Monoclinic Fe5ZnO8 from first principles

The starting structure is Materials Project mp-35033.

Method
VASP relaxed the atoms and the lattice in PBE+U, with PBE PAW potentials (O, Fe_pv, Zn), a 520 eV cutoff, Gaussian smearing of 0.05 eV, U = 5.3 eV on Fe d and 5×5×5 k-points along the computed cell's own vectors. r2SCAN was run once at that geometry, with no U, from the same starting spins. The spins are collinear and spin–orbit coupling is left out, so no moment has an orbital part. An atom's moment is the part within a sphere round it, so the atoms' moments needn't add up to the cell's. In a test, such moments on V to Ni lay typically 0.2 to 0.4 μB from measured ordered moments. In a test, a search of spin orders like the one below ended with antiparallel spins for three in four known antiferromagnets, and with parallel ones for seven in eight ferromagnets.

Computing times, on virtual CPUs of a shared Intel Xeon server
Method | k-points | Work | Runs | Total CPU time
PBE+U (VASP) | 5×5×5 | 1 cell of 14 atoms, relaxed | 20 | 9.2 h
r2SCAN (VASP) | 5×5×5 | 1 cell of 14 atoms, fixed geometry | 1 | 78 min
A total includes any relaxation, mostly from another method's geometry, and further runs for band edges, spin states, other properties or references, whose cells and meshes can differ.

The relaxed crystal lies within 0.1 Å of the higher symmetry R3m. In a test of crystals so near a higher symmetry, about one in twenty had stopped over 1 meV per atom short of its minimum. The PBE+U formation energy is against the pure elements, each relaxed by the same method but with no U on Fe. It includes the fitted corrections of Wang et al. (2021) that the Materials Project uses: −0.687 eV for each O and −2.256 eV for each Fe. In a test on known compounds, such values lay typically 0.05 eV per atom from measured enthalpies, and over 0.18 in one case of ten. It doesn't show whether the crystal is stable against other compounds.

Structure
The crystal is monoclinic, Cm (No. 8), with a = 10.427 Å, b = 6.064 Å, c = 6.044 Å, β = 125.4°. These and the sites are of the conventional cell, and the computed one has 14 atoms.

Element | Site | Position | Spin moment in PBE+U (μB) | Spin moment in r2SCAN (μB)
O | 2a | 0.8776, 0, 0.6452 | 0.05 | 0.08
O | 4b | 0.1148, 0.2425, 0.1268 | 0.04 | 0.06
O | 2a | 0.8786, 0, 0.1178 | 0.11 | 0.10
O | 2a | 0.3668, 0, 0.6353 | 0.28 | 0.32
O | 4b | 0.1375, 0.2349, 0.6254 | 0.24 | 0.31
O | 2a | 0.3674, 0, 0.0932 | 0.23 | 0.31
Fe | 2a | 0.7455, 0, 0.2528 | −4.17 | −3.90
Fe | 2a | 0.1237, 0, 0.8740 | 3.72 | 3.90
Fe | 4b | 0.3722, 0.2468, 0.8736 | 4.28 | 4.02
Fe | 2a | 0.1256, 0, 0.3795 | 4.27 | 4.01
Zn | 2a | 0.5029, 0, 0.4968 | 0.06 | 0.06

Results
Property | Method and value
Net spin moment of the 14-atom cell | PBE+U gives 14.00 μB, r2SCAN gives 14.00 μB
Formation energy | PBE+U gives −1.695 eV/atom
Volume | PBE+U gives 11.12 Å³ per atom

In PBE+U the state given has antiparallel spins that don't cancel, and a gap at the computed k-points. Its spins started with sizes of 5 μB on Fe. The crystal was first relaxed from a start with parallel spins, and two other patterns of signs were then tried at that geometry. The lower lay 42 meV per atom of Fe below the first state, so it was relaxed in its turn and was taken further. The first had parallel spins, with a net moment of 24.00 μB for this cell. An order that wasn't tried may lie lower. While the symmetry was kept, the lowest of these states had partly filled d levels and no gap. So it was relaxed again with no symmetry, which lets the d orbitals fill otherwise. That lowered it by 39 meV per atom, and gave the structure and values here. The orders weren't compared again. Any distortions of under 0.02 Å were then averaged out. The crystal started in the space group F-43m and ended in Cm. That change may belong to this one state at 0 K, and need not be seen in a sample.

Experiment
The measured saturation moment per atom is 0.6641 μB at 5 K (Ait Kerroum et al., 2020; one of 2 reports; on samples of about this composition whose sites are disordered; it includes the orbital moment), while PBE+U gives 1.00 μB.